Relaxed structures: TiNbN2

A uniaxial stress strained TiNbN2 along [001]. Positive strain is tensile. The atoms and the rest of the lattice relaxed, so that the only stress is the imposed one.

TiNbN2 (P4/mmm), -1.6% uniaxial strain along [001], relaxed in PBEsol (Quantum ESPRESSO):
{"group": "P4/mmm", "cell": {"a": 3.054, "c": 4.222}, "sites": [["N", "1b", 0, 0, 0.5], ["N", "1c", 0.5, 0.5, 0], ["Nb", "1a", 0, 0, 0], ["Ti", "1d", 0.5, 0.5, 0.5]]}

TiNbN2 (P4/mmm), -0.8% uniaxial strain along [001], relaxed in PBEsol (Quantum ESPRESSO):
{"group": "P4/mmm", "cell": {"a": 3.05, "c": 4.256}, "sites": [["N", "1b", 0, 0, 0.5], ["N", "1c", 0.5, 0.5, 0], ["Nb", "1a", 0, 0, 0], ["Ti", "1d", 0.5, 0.5, 0.5]]}

TiNbN2 (P4/mmm), +0.8% uniaxial strain along [001], relaxed in PBEsol (Quantum ESPRESSO):
{"group": "P4/mmm", "cell": {"a": 3.041, "c": 4.325}, "sites": [["N", "1b", 0, 0, 0.5], ["N", "1c", 0.5, 0.5, 0], ["Nb", "1a", 0, 0, 0], ["Ti", "1d", 0.5, 0.5, 0.5]]}

TiNbN2 (P4/mmm), +1.6% uniaxial strain along [001], relaxed in PBEsol (Quantum ESPRESSO):
{"group": "P4/mmm", "cell": {"a": 3.037, "c": 4.359}, "sites": [["N", "1b", 0, 0, 0.5], ["N", "1c", 0.5, 0.5, 0], ["Nb", "1a", 0, 0, 0], ["Ti", "1d", 0.5, 0.5, 0.5]]}

TiNbN2 (P4/mmm), +1.6% uniaxial strain along [001], other dimensions held, relaxed in PBEsol (Quantum ESPRESSO):
{"group": "P4/mmm", "cell": {"a": 3.045, "c": 4.359}, "sites": [["N", "1b", 0, 0, 0.5], ["N", "1c", 0.5, 0.5, 0], ["Nb", "1a", 0, 0, 0], ["Ti", "1d", 0.5, 0.5, 0.5]]}
